Crystal record: MgYPt2Si2 (P-3m1)

The starting structure is a calculated one from the Alexandria database (agm004751841).

How was it computed?
Our DFT code relaxed the cell in r2SCAN, with our DFT code's soft PAW datasets, plane waves to 500 eV, Gaussian smearing of 0.1 eV. A copy was also relaxed with PBEsol (our DFT code) and the machine-learned potential MACE-MPA-0.

Computing times, on virtual CPUs of a shared AMD EPYC server
Method | k-points | One run
r2SCAN (our DFT code) | 10×10×5 | 38 s on 1 CPU
r2SCAN (VASP) | 10×10×5 | not given
PBEsol (our DFT code) | 10×10×5 | 24 s on 1 CPU
v2-sregTM (VASP) | 10×10×5 | not given
r2SCAN+SOC (our DFT code) | 10×10×5 | 58 s on 1 CPU
HSE06 (our DFT code) | 10×10×5 | 35 s on 6 CPUs
MACE-MPA-0 | n/a | under 1 s on 1 CPU
One run is the wall time to compute the 6-atom cell from scratch, at fixed geometry with those k-points, plus any analysis of its bands, orbitals and charges, which differs between methods.

The density of states is a broadened average over interpolated bands, and can be 20% or more from the value at the Fermi level itself.

Where are the atoms?
data_MgYPt2Si2
_symmetry_space_group_name_H-M 'P-3m1'
_symmetry_Int_Tables_number 164
_cell_length_a 4.218
_cell_length_b 4.218
_cell_length_c 6.802
_cell_angle_alpha 90
_cell_angle_beta 90
_cell_angle_gamma 120
loop_
_atom_site_label
_atom_site_fract_x
_atom_site_fract_y
_atom_site_fract_z
Mg1 0 0 0.5
Si1 0.6667 0.3333 0.2928
Y1 0 0 0
Pt1 0.3333 0.6667 0.2951

What does the calculation predict?
Property | r2SCAN | PBEsol | MACE-MPA-0
Formation energy (eV/atom) | −1.025 | −0.984 | −0.953
Volume per atom (Å³) | 17.46 | 17.13 | 17.47
Bulk modulus (GPa) | n/a | 134 | 108
Density of states at E_F (states/eV per atom) | 0.35 | 0.40 | n/a
Shear modulus (GPa) | n/a | 57 | 51
Debye temperature from elasticity (K) | n/a | 325 | 308
Highest phonon at Γ (cm⁻¹) | n/a | 350 | 308

It has no band gap in r2SCAN. It has none in HSE06 either.

What is known of its stability?
At 0 K, PBEsol finds no imaginary vibration at the zone centre.